Relaxed structures: CaTeO4

In CaTeO4, one O atom in 32 (next to 2 Te) was replaced by N or S. All runs used one cell of 48 atoms, in which the atoms and the lattice relaxed.

CaTeO4 (Pbcn), relaxed in HSE06:
{"group": "Pbcn", "cell": {"a": 5.254, "b": 12.687, "c": 4.994}, "sites": [["Ca", "4c", 0, 0.1701, 0.25], ["O", "8d", 0.1992, 0.456, 0.5717], ["O", "8d", 0.2177, 0.328, 0.1161], ["Te", "4c", 0, 0.4285, 0.25]]}

CaTeO4 (Pbcn), relaxed in PBEsol:
{"group": "Pbcn", "cell": {"a": 5.224, "b": 12.67, "c": 5.013}, "sites": [["Ca", "4c", 0, 0.1699, 0.25], ["O", "8d", 0.2049, 0.4557, 0.5722], ["O", "8d", 0.2206, 0.3256, 0.1148], ["Te", "4c", 0, 0.4274, 0.25]]}

N substituting for O (next to 2 Te) in CaTeO4 (Pbcn), 1 in 32, spin-polarized, relaxed in HSE06:
48
Lattice="-5.2554 0.0052 -5.0049 5.2566 -0.0043 -5.006 0.0116 -12.7167 0.0011" pbc="T T T"
Te -0.002 -7.268 -8.781
Ca 0.035 -10.557 -8.739
O -1.137 -8.55 -8.091
O -1.484 -2.188 -8.084
O -1.559 -12.166 -7.871
O -1.074 -5.795 -7.867
O 1.588 -0.558 -7.16
N 1.093 -6.972 -7.097
O 1.526 -10.533 -6.908
O 1.148 -4.19 -6.943
Te -2.608 -11.806 -6.268
Te 2.656 -11.83 -6.253
Ca -2.642 -8.52 -6.279
Te -0.018 -5.445 -6.255
Ca 0.009 -2.16 -6.266
Ca 2.726 -8.578 -6.176
O 3.816 -10.578 -5.567
O -1.467 -10.525 -5.602
O -1.153 -4.158 -5.597
O 4.113 -4.159 -5.58
O -1.05 -6.935 -5.362
O 4.194 -6.894 -5.357
O -1.57 -0.551 -5.37
O 3.675 -0.587 -5.368
O -3.649 -12.144 -4.653
O 1.602 -12.168 -4.649
O -4.206 -5.784 -4.645
O 0.997 -5.752 -4.602
O -4.168 -8.555 -4.516
O 1.156 -8.515 -4.408
O -3.767 -2.168 -4.431
O 1.483 -2.19 -4.425
Ca 0.017 -10.542 -3.771
Ca -2.626 -4.168 -3.767
Te -2.618 -0.896 -3.764
Te 2.631 -0.919 -3.754
Te -0.006 -7.249 -3.743
Ca 2.625 -4.204 -3.747
O -1.131 -8.542 -3.069
O -1.48 -2.176 -3.093
O -1.558 -12.155 -2.862
O -1.073 -5.794 -2.844
O 1.035 -6.899 -2.133
O 1.588 -0.565 -2.145
O 1.507 -10.543 -1.95
O 1.138 -4.159 -1.916
Ca 0.003 -2.158 -1.257
Te -0.008 -5.433 -1.249

N substituting for O (next to 2 Te) in CaTeO4 (Pbcn), 1 in 32, spin-polarized, relaxed in PBEsol:
48
Lattice="-5.2204 0.0084 -5.026 5.2241 -0.0048 -5.0298 0.0159 -12.6944 0.0045" pbc="T T T"
Ca 0.045 -10.534 -8.775
Te 0.014 -7.254 -8.81
O -1.127 -8.559 -8.105
O -1.456 -2.212 -8.116
O -1.511 -12.137 -7.906
O -1.105 -5.772 -7.907
O 1.553 -0.56 -7.191
N 1.098 -6.957 -7.118
O 1.165 -4.165 -6.977
O 1.507 -10.484 -6.943
Te -2.584 -11.77 -6.294
Te 2.647 -11.793 -6.278
Ca -2.626 -8.502 -6.301
Te -0.021 -5.433 -6.286
Ca 0.012 -2.153 -6.296
Ca 2.706 -8.553 -6.214
O -1.438 -10.473 -5.618
O 3.812 -10.525 -5.58
O -1.15 -4.12 -5.615
O 4.072 -4.12 -5.603
O -1.083 -6.926 -5.378
O 4.145 -6.886 -5.376
O -1.526 -0.553 -5.397
O 3.685 -0.588 -5.396
O -3.649 -12.119 -4.669
O 1.569 -12.142 -4.666
O -4.143 -5.756 -4.665
O 1.014 -5.74 -4.615
O -4.119 -8.561 -4.534
O -3.754 -2.195 -4.454
O 1.46 -2.214 -4.457
O 1.169 -8.53 -4.433
Ca 0.024 -10.527 -3.789
Te -0.005 -7.251 -3.757
Ca -2.6 -4.164 -3.78
Ca 2.606 -4.199 -3.771
Te -2.598 -0.906 -3.78
Te 2.617 -0.931 -3.774
O -1.132 -8.564 -3.073
O -1.45 -2.199 -3.1
O -1.511 -12.127 -2.873
O -1.1 -5.786 -2.854
O 1.551 -0.57 -2.155
O 1.058 -6.893 -2.137
O 1.485 -10.497 -1.963
O 1.143 -4.122 -1.939
Te -0.007 -5.409 -1.253
Ca 0.006 -2.152 -1.262

N substituting for O (next to 2 Te) in CaTeO4 (Pbcn), 1 in 32, spin-polarized, relaxed in r2SCAN:
48
Lattice="-5.233 0.0047 -5.0153 5.2343 -0.0037 -5.0166 0.0102 -12.7202 0.0012" pbc="T T T"
Ca 0.036 -10.563 -8.751
Te 0.002 -7.276 -8.797
O -1.143 -8.564 -8.11
O -1.468 -2.204 -8.1
O -1.537 -12.169 -7.89
O -1.088 -5.794 -7.885
O 1.567 -0.558 -7.175
N 1.098 -6.977 -7.107
O 1.157 -4.183 -6.958
O 1.511 -10.522 -6.92
Te -2.597 -11.8 -6.283
Te 2.646 -11.826 -6.265
Ca -2.634 -8.517 -6.297
Te -0.02 -5.441 -6.27
Ca 0.01 -2.157 -6.28
Ca 2.718 -8.578 -6.18
O 3.815 -10.573 -5.574
O -1.45 -10.514 -5.617
O -1.157 -4.147 -5.609
O 4.084 -4.144 -5.591
O -1.064 -6.941 -5.374
O 4.161 -6.892 -5.366
O -1.547 -0.553 -5.384
O 3.673 -0.592 -5.382
O 1.579 -12.17 -4.657
O -3.648 -12.144 -4.662
O -4.172 -5.781 -4.654
O 1.002 -5.752 -4.607
O -4.142 -8.57 -4.531
O 1.16 -8.529 -4.416
O -3.763 -2.18 -4.442
O 1.463 -2.203 -4.435
Ca 0.016 -10.55 -3.782
Ca -2.614 -4.173 -3.776
Ca 2.612 -4.21 -3.757
Te -2.606 -0.904 -3.773
Te 2.619 -0.929 -3.762
Te -0.011 -7.259 -3.749
O -1.139 -8.558 -3.071
O -1.463 -2.188 -3.099
O -1.536 -12.157 -2.869
O -1.088 -5.793 -2.85
O 1.041 -6.902 -2.135
O 1.567 -0.566 -2.149
O 1.49 -10.533 -1.959
O 1.143 -4.148 -1.923
Te -0.009 -5.424 -1.251
Ca 0.004 -2.154 -1.263
